Relaxed structures: NaCuIn2Se4

The Na and In atoms of NaCuIn2Se4 were arranged in different patterns on the sites that they share. All patterns used one cell of 16 atoms with 6 of these sites, and the atoms and the lattice relaxed.

NaCuIn2Se4 (Fmm2), relaxed in r2SCAN (VASP):
{"group": "Fmm2", "cell": {"a": 8.449, "b": 8.454, "c": 12.202}, "sites": [["Cu", "4a", 0, 0, 0.4998], ["In", "8b", 0.25, 0.25, 0.25], ["Na", "4a", 0, 0, 0.0003], ["Se", "8c", 0, 0.2259, 0.6233], ["Se", "8d", 0.2262, 0, 0.3766]]}

NaCuIn2Se4 (Fmm2), relaxed in PBEsol (GPAW):
{"group": "Fmm2", "cell": {"a": 8.424, "b": 8.428, "c": 12.096}, "sites": [["Cu", "4a", 0, 0, 0.5001], ["In", "8b", 0.25, 0.25, 0.25], ["Na", "4a", 0, 0, 0], ["Se", "8c", 0, 0.2245, 0.6227], ["Se", "8d", 0.2244, 0, 0.3773]]}

NaCuIn2Se4 (Fmm2), relaxed in vdW-DF-C09 (SIESTA):
{"group": "Fmm2", "cell": {"a": 8.481, "b": 8.484, "c": 12.229}, "sites": [["Cu", "4a", 0, 0, 0.4999], ["In", "8b", 0.25, 0.25, 0.25], ["Na", "4a", 0, 0, 0.0001], ["Se", "8c", 0, 0.2277, 0.6217], ["Se", "8d", 0.2278, 0, 0.3783]]}

NaCuIn2Se4 (C2), relaxed in r2SCAN (VASP):
{"group": "C2", "cell": {"a": 8.585, "b": 11.851, "c": 6.072, "beta": 134.95}, "sites": [["Cu", "2a", 0, 0.4998, 0], ["In", "2a", 0, 0.0002, 0], ["In", "2b", 0, 0.2504, 0.5], ["Na", "2b", 0, 0.7491, 0.5], ["Se", "4c", 0.2265, 0.3862, 0.4757], ["Se", "4c", 0.2498, 0.6141, 0.0243]]}

NaCuIn2Se4 (C2), relaxed in PBEsol (GPAW):
{"group": "C2", "cell": {"a": 8.532, "b": 11.823, "c": 6.034, "beta": 134.98}, "sites": [["Cu", "2a", 0, 0.5, 0], ["In", "2a", 0, 0, 0], ["In", "2b", 0, 0.75, 0.5], ["Na", "2b", 0, 0.25, 0.5], ["Se", "4c", 0.2243, 0.6131, 0.9762], ["Se", "4c", 0.2482, 0.3869, 0.4725]]}

NaCuIn2Se4 (C2), relaxed in vdW-DF-C09 (SIESTA):
{"group": "C2", "cell": {"a": 8.618, "b": 11.882, "c": 6.093, "beta": 134.98}, "sites": [["Cu", "2a", 0, 0.5001, 0], ["In", "2a", 0, 0, 0], ["In", "2b", 0, 0.7499, 0.5], ["Na", "2b", 0, 0.2501, 0.5], ["Se", "4c", 0.2274, 0.6146, 0.9814], ["Se", "4c", 0.2464, 0.3853, 0.4738]]}

NaCuIn2Se4 (Aem2), relaxed in PBEsol (GPAW):
{"group": "Aem2", "cell": {"a": 8.488, "b": 8.353, "c": 12.222}, "sites": [["Cu", "4c", 0.2598, 0.25, 0.2507], ["In", "4b", 0.5, 0, 0.0093], ["In", "4c", 0.2399, 0.25, 0.7497], ["Na", "4a", 0, 0, 0.4946], ["Se", "4c", 0.0195, 0.25, 0.3504], ["Se", "4c", 0.4901, 0.25, 0.3722], ["Se", "8d", 0.2592, 0.0158, 0.1366]]}

NaCuIn2Se4 (Aem2), relaxed in vdW-DF-C09 (SIESTA):
{"group": "Aem2", "cell": {"a": 8.553, "b": 8.432, "c": 12.317}, "sites": [["Cu", "4c", 0.2608, 0.25, 0.2504], ["In", "4b", 0.5, 0, 0.0094], ["In", "4c", 0.2359, 0.25, 0.7504], ["Na", "4a", 0, 0, 0.4941], ["Se", "4c", 0.022, 0.25, 0.354], ["Se", "4c", 0.4927, 0.25, 0.3717], ["Se", "8d", 0.2562, 0.015, 0.135]]}

NaCuIn2Se4 (Ama2), relaxed in PBEsol (GPAW):
{"group": "Ama2", "cell": {"a": 8.159, "b": 9.801, "c": 10.786}, "sites": [["Cu", "4b", 0.25, 0.3535, 0.2799], ["In", "4a", 0, 0, 0.0199], ["In", "4b", 0.25, 0.1843, 0.7367], ["Na", "4a", 0, 0, 0.4268], ["Se", "4b", 0.25, 0.4595, 0.6736], ["Se", "4b", 0.25, 0.4808, 0.0985], ["Se", "8c", 0.0075, 0.2856, 0.3823]]}

NaCuIn2Se4 (Ama2), relaxed in PBEsol+D3(BJ) (Quantum ESPRESSO):
{"group": "Ama2", "cell": {"a": 8.052, "b": 9.73, "c": 10.343}, "sites": [["Cu", "4b", 0.25, 0.3506, 0.2792], ["In", "4a", 0, 0, 0.0235], ["In", "4b", 0.25, 0.1831, 0.7338], ["Na", "4a", 0, 0, 0.4155], ["Se", "4b", 0.25, 0.4621, 0.6836], ["Se", "4b", 0.25, 0.4777, 0.092], ["Se", "8c", 0.0076, 0.2831, 0.3862]]}

NaCuIn2Se4 (Ama2), relaxed in vdW-DF-C09 (SIESTA):
{"group": "Ama2", "cell": {"a": 8.211, "b": 9.895, "c": 10.678}, "sites": [["Cu", "4b", 0.25, 0.3508, 0.2778], ["In", "4a", 0, 0, 0.0232], ["In", "4b", 0.25, 0.1817, 0.7339], ["Na", "4a", 0, 0, 0.4203], ["Se", "4b", 0.25, 0.4621, 0.6815], ["Se", "4b", 0.25, 0.4781, 0.0919], ["Se", "8c", 0.0059, 0.2838, 0.3857]]}
